Relaxed structures: RuSn2

A uniaxial stress strained RuSn2 along [100]. Positive strain is tensile. The atoms and the rest of the lattice relaxed, so that the only stress is the imposed one.

RuSn2 (I4/mcm), -0.8% uniaxial strain along [100], relaxed in r2SCAN (VASP):
{"group": "Ibam", "cell": {"a": 6.337, "b": 6.402, "c": 5.784}, "sites": [["Ru", "4a", 0, 0, 0.25], ["Sn", "8j", 0.1629, 0.3364, 0.5]]}

RuSn2 (I4/mcm), -0.8% uniaxial strain along [100], relaxed in PBEsol (VASP):
{"group": "Ibam", "cell": {"a": 6.307, "b": 6.373, "c": 5.721}, "sites": [["Ru", "4a", 0, 0, 0.25], ["Sn", "8j", 0.1624, 0.3367, 0.5]]}

RuSn2 (I4/mcm), -1.6% uniaxial strain along [100], relaxed in r2SCAN (VASP):
{"group": "Ibam", "cell": {"a": 6.286, "b": 6.416, "c": 5.8}, "sites": [["Ru", "4a", 0, 0, 0.25], ["Sn", "8j", 0.1625, 0.3358, 0.5]]}

RuSn2 (I4/mcm), -1.6% uniaxial strain along [100], relaxed in PBEsol (VASP):
{"group": "Ibam", "cell": {"a": 6.256, "b": 6.387, "c": 5.736}, "sites": [["Ru", "4a", 0, 0, 0.25], ["Sn", "8j", 0.162, 0.3361, 0.5]]}

RuSn2 (I4/mcm), -2.4% uniaxial strain along [100], relaxed in r2SCAN (VASP):
{"group": "Ibam", "cell": {"a": 6.235, "b": 6.431, "c": 5.817}, "sites": [["Ru", "4a", 0, 0, 0.25], ["Sn", "8j", 0.1622, 0.3352, 0.5]]}

RuSn2 (I4/mcm), -2.4% uniaxial strain along [100], relaxed in PBEsol (VASP):
{"group": "Ibam", "cell": {"a": 6.205, "b": 6.402, "c": 5.753}, "sites": [["Ru", "4a", 0, 0, 0.25], ["Sn", "8j", 0.1617, 0.3355, 0.5]]}

RuSn2 (I4/mcm), -2.4% uniaxial strain along [100], other dimensions held, relaxed in r2SCAN (VASP):
{"group": "Ibam", "cell": {"a": 6.235, "b": 6.388, "c": 5.771}, "sites": [["Ru", "4a", 0, 0, 0.25], ["Sn", "8j", 0.162, 0.3358, 0.5]]}

RuSn2 (I4/mcm), -2.4% uniaxial strain along [100], other dimensions held, relaxed in PBEsol (VASP):
{"group": "Ibam", "cell": {"a": 6.205, "b": 6.358, "c": 5.708}, "sites": [["Ru", "4a", 0, 0, 0.25], ["Sn", "8j", 0.1615, 0.3362, 0.5]]}
